Cubic YTaW4 from first principles

The starting structure is that of ZrMo2 (Fd-3m), with Mo replaced by W and Zr replaced by equal parts of Y and Ta in one ordered arrangement.

The geometry is from PBEsol (VASP, 450 eV cutoff) under symmetry constraints. Single-point runs followed with r2SCAN (VASP). Values from the machine-learned potential MACE-MPA-0 follow a separate relaxation.

Computing times, on virtual CPUs of a shared server
Method | k-points | One run
PBEsol (VASP) | 9×9×9 | 90 s on 1 CPU
r2SCAN (VASP) | 9×9×9 | 2.7 min on 2 CPUs
MACE-MPA-0 | n/a | under 1 s on 1 CPU
One run is the wall time to compute the 6-atom cell from scratch, at fixed geometry with those k-points, plus any analysis of its bands, orbitals and charges, which differs between methods.

The density of states is a broadened average over interpolated bands, and can be 20% or more from the value at the Fermi level itself.

The crystal is cubic (F-43m). Its primitive cell in extended XYZ format, in Å:
6
Lattice="0 -3.7919 -3.7919 -3.7919 -3.7919 0 -3.7919 0 -3.7919" pbc="T T T"
Y -3.792 -3.792 -3.792
Ta -5.688 -5.688 -5.688
W -0.948 -2.844 -2.844
W -0.948 -0.948 -0.948
W -2.844 -2.844 -0.948
W -2.844 -0.948 -2.844

Formation energy (eV/atom): PBEsol gives 0.105, MACE-MPA-0 gives 0.105
Volume per atom (Å³): PBEsol gives 18.17, MACE-MPA-0 gives 18.69
Bulk modulus (GPa): MACE-MPA-0 gives 222
Density of states within 0.4 eV of E_F (states/eV per atom): PBEsol gives 0.47, r2SCAN gives 0.42

It has no band gap in PBEsol.

At 0 K, MACE-MPA-0 finds no imaginary vibration in a supercell of 48 atoms. In PBEsol it is unstable against its elements.